Crystal record: LaMn7O12 (C2/m)

The starting structure is Materials Project mp-1189182.

Method
VASP relaxed the atoms and the lattice in PBE+U, with PBE PAW potentials (O, Mn_pv, La), a 520 eV cutoff, Gaussian smearing of 0.05 eV, U = 3.9 eV on Mn d and 4×4×4 k-points along the computed cell's own vectors. r2SCAN was run once at that geometry, with no U, from the same starting spins. The spins are collinear and spin–orbit coupling is left out, so no moment has an orbital part. An atom's moment is the part within a sphere round it, so the atoms' moments needn't add up to the cell's. In a test, such moments on V to Ni lay typically 0.2 to 0.4 μB from measured ordered moments. In a test, a search of spin orders like the one below ended with antiparallel spins for three in four known antiferromagnets, and with parallel ones for seven in eight ferromagnets.

Computing times, on virtual CPUs of a shared server
Method | k-points | Work | Runs | Total CPU time
PBE+U (VASP) | 4×4×4 | 1 cell of 20 atoms, relaxed | 5 | 2.6 h
r2SCAN (VASP) | 4×4×4 | 1 cell of 20 atoms, fixed geometry | 1 | 59 min
A total includes any relaxation, mostly from another method's geometry, and further runs for band edges, spin states, other properties or references, whose cells and meshes can differ.

In a metal, r2SCAN tends to overstate moments. The PBE+U formation energy is against the pure elements, each relaxed by the same method but with no U on Mn. It includes the fitted corrections of Wang et al. (2021) that the Materials Project uses: −0.687 eV for each O and −1.668 eV for each Mn. In a test on known compounds, such values lay typically 0.05 eV per atom from measured enthalpies, and over 0.18 in one case of ten. It doesn't show whether the crystal is stable against other compounds.

Results
Property | Method and value
Net spin moment of the 20-atom cell | PBE+U gives 28.00 μB, r2SCAN gives 27.99 μB
Formation energy | PBE+U gives −2.257 eV/atom
Volume | PBE+U gives 10.92 Å³ per atom

In PBE+U the state given has parallel spins, and no gap or one of under 0.1 eV. Its spins started with sizes of 5 μB on Mn. The crystal was first relaxed from a start with parallel spins, and two other patterns of signs were then tried at that geometry. The first state is the one given. The nearest other had antiparallel spins that don't cancel, with a net moment of 4.00 μB for this cell, and lay 72 meV per atom of Mn above it. An order that wasn't tried may lie lower. The relaxation kept the symmetry of the atoms and their starting spins. Any distortions of under 0.02 Å were then averaged out.

Structure
The crystal is monoclinic (C2/m). Its 20-atom cell in POSCAR format:
LaMn7O12
1.0
5.3439 -3.7738 0.0133
5.3439 3.7738 0.0133
-5.33 0 5.4026
O Mn La
12 7 1
Direct
0.8289 0.8289 0.1348
0.1711 0.1711 0.8652
0.8225 0.8225 0.5122
0.1775 0.1775 0.4878
0.2984 0.6812 0.1642
0.3188 0.7016 0.8358
0.7016 0.3188 0.8358
0.6812 0.2984 0.1642
0.8662 0.5154 0.6832
0.4846 0.1338 0.3168
0.1338 0.4846 0.3168
0.5154 0.8662 0.6832
0.5 0.5 0
0.5 0.5 0.5
0 0 0.5
0 0.5 0
0.5 0 0
0 0.5 0.5
0.5 0 0.5
0 0 0

Spin moments in μB, in the same order of atoms:
PBE+U: −0.08 −0.08 −0.07 −0.07 −0.06 −0.06 −0.06 −0.06 −0.07 −0.07 −0.07 −0.07 4.02 4.04 4.05 3.93 3.93 3.98 3.98 0.03
r2SCAN: 0.00 0.00 0.00 0.00 0.01 0.01 0.01 0.01 0.00 0.00 0.00 0.00 3.90 3.92 3.94 3.76 3.76 3.82 3.82 0.02

Experiment
The measured ordered moment of Mn is 3.86 μB at 2 K (Johnson et al., 2018; it includes the orbital moment), while PBE+U gives 4.05 μB.